Relaxed structures: TaWC2

In TaWC2, every C atom was replaced by B, Si or Ge. Each began in the structure of TaWC2, and the atoms and the lattice relaxed within its symmetry.

TaWB2 (R-3m), held on the lattice of TaWC2, relaxed in PBE (VASP):
{"group": "R-3m", "cell": {"a": 3.135, "c": 15.307}, "sites": [["B", "6c", 0, 0, 0.2523], ["Ta", "3b", 0, 0, 0.5], ["W", "3a", 0, 0, 0]]}
